Crystal record: MoWS2Se2 (P2/m)

MoWS2Se2 was derived from WSSe (Pnnm; itself made from WSe2 by substitution) by replacing 50% of the W by Mo in an ordered pattern.

VASP relaxed the cell in HSE06+D3, with PBE PAW potentials (S, Se, Mo_sv, W_sv), a 450 eV cutoff, Gaussian smearing of 0.02 eV, 25% exact exchange screened at 0.2 1/Å, and energies, forces and stresses corrected to twice the k-points along each axis by r2SCAN's change. A copy was also relaxed with r2SCAN+D3(BJ) (VASP).

Computing times, on virtual CPUs of a shared Intel Xeon server
Method | k-points | One run
HSE06+D3 (VASP) | 2×1×4 | not given
r2SCAN+D3(BJ) (VASP) | 5×2×8 | not given
GLLB-SC (GPAW) | 5×2×8 | 4.3 min on 2 CPUs
TASK (VASP) | 5×2×8 | not given
B3PW91 (PySCF) | 3×1×5 | not given
PBEsol+DMFT (w2dynamics) | 12×6×4 | not given
One run is the wall time to compute the 12-atom cell from scratch, at fixed geometry with those k-points, plus any analysis of its bands, orbitals and charges, which differs between methods. Semilocal runs correct the energies, forces and stresses of HSE06+D3 (VASP) for a coarse k-mesh, and a single run's time leaves them out. DMFT's k-points and times are for primitive cells, which can have fewer atoms, and one run covers its bands and all the iterations of its loop.

Spin-orbit coupling is left out of the properties listed below, though the crystal holds W. The formation energy's elemental references include the S8 molecule. Optical values are for the mean permittivity over polarisations, from direct transitions, broadened by 0.1 eV or more, and lack excitons, local fields and phonons. They have a k-mesh of their own (8×4×12), which can leave them a few per cent off. For HSE06+D3 they come from its own bands, often on a coarser mesh. The onset of absorption is not the band gap. In tests on known crystals, it was typically 23% too low in PBEsol and 8% too low in r2SCAN, but 9% too high with the hybrid HSE06. HSE06+D3 (VASP): In tests on layered crystals, this functional mostly had a layer's own lattice within 1%, but put the layers 2 to 3% too far apart. The HSE06+D3 k-mesh is coarse, which can put its gap about 0.1 eV off.

Method | Band gap (eV) | Formation energy (eV/atom) | Volume per atom (Å³) | Onset of strong absorption (10 per μm), in eV
HSE06+D3 | 1.51 | n/a | 19.01 | 2.34
r2SCAN+D3(BJ) | 0.98 | −0.854 | 19.24 | 1.87

In HSE06+D3 the gap is indirect; the valence edge is mainly Mo d and W d. The hybrid B3PW91 in the program PySCF disagrees on the band gap, giving 1.95 eV. The tight-binding model GFN1-xTB disagrees on the band gap, giving 1.90 eV. mBJ in the program VASP has no result, as it failed a test of convergence. Dynamical mean-field theory (PBEsol+DMFT in w2dynamics; U = 3.2 eV and J = 0.53 eV on Mo d; a static U of 3 eV on S p and 3 eV on Se p) describes the paramagnet at 600 K. Such results depend on U and J, and a gap is typically 0.6 eV off. The paramagnet is an insulator, whose states are 37% Mo d just below the gap and 43% just above. It has a gap of about 1.0 eV and no large unscreened d moment.

At 0 K, rev-vdW-DF2 in the program VASP finds no imaginary vibration at the zone centre. Its HSE06+D3 energy of mixing from WSSe and MoSSe in the Pnnm structure is −3 meV/atom.

Monoclinic, P2/m (No. 10), with a = 5.532 Å, b = 3.202 Å, c = 12.879 Å, β = 90.1°
S 2n (0.322, 1/2, 0.6332), 2m (0.177, 0, 0.1326)
Se 2n (0.678, 1/2, 0.1175), 2m (0.179, 0, 0.3819)
Mo 2m (0.157, 0, 0.7503)
W 2n (0.345, 1/2, 0.2497)